Relaxed structures: WNbSe2Te2

One point defect at a time was put into WNbSe2Te2: Nb vacancy; W-on-Nb antisite. The perfect cell has 24 atoms. Its lattice was held, and the atoms relaxed.

A neutral Nb vacancy in WNbSe2Te2 (P3m1), 24-atom cell, relaxed in PBE+D3(BJ):
{"group": "P3m1", "cell": {"a": 6.904, "c": 13.215}, "sites": [["Nb", "3d", 0.3477, 0.1738, 0.2741], ["Se", "1a", 0, 0, 0.393], ["Se", "1b", "1/3", "2/3", 0.6125], ["Se", "3d", 0.012, 0.506, 0.3879], ["Se", "3d", 0.3333, 0.1667, 0.6114], ["Te", "1a", 0, 0, 0.1315], ["Te", "1b", "1/3", "2/3", 0.8734], ["Te", "3d", 0.3321, 0.1661, 0.8736], ["Te", "3d", 0.5044, 0.0089, 0.1171], ["W", "1a", 0, 0, 0.7323], ["W", "3d", 0.5003, 0.0005, 0.7328]]}

A neutral W-on-Nb antisite in WNbSe2Te2 (P3m1), 24-atom cell, relaxed in PBE+D3(BJ):
{"group": "P3m1", "cell": {"a": 6.904, "c": 13.215}, "sites": [["Nb", "3d", 0.3163, 0.1582, 0.2664], ["Se", "1a", 0, 0, 0.3973], ["Se", "1b", "1/3", "2/3", 0.613], ["Se", "3d", 0.0015, 0.5007, 0.3863], ["Se", "3d", 0.3335, 0.1667, 0.6136], ["Te", "1a", 0, 0, 0.1123], ["Te", "1b", "1/3", "2/3", 0.8761], ["Te", "3d", 0.0026, 0.5013, 0.1237], ["Te", "3d", 0.334, 0.167, 0.8755], ["W", "1a", 0, 0, 0.7348], ["W", "1b", "1/3", "2/3", 0.2661], ["W", "3d", 0.0007, 0.5004, 0.7346]]}
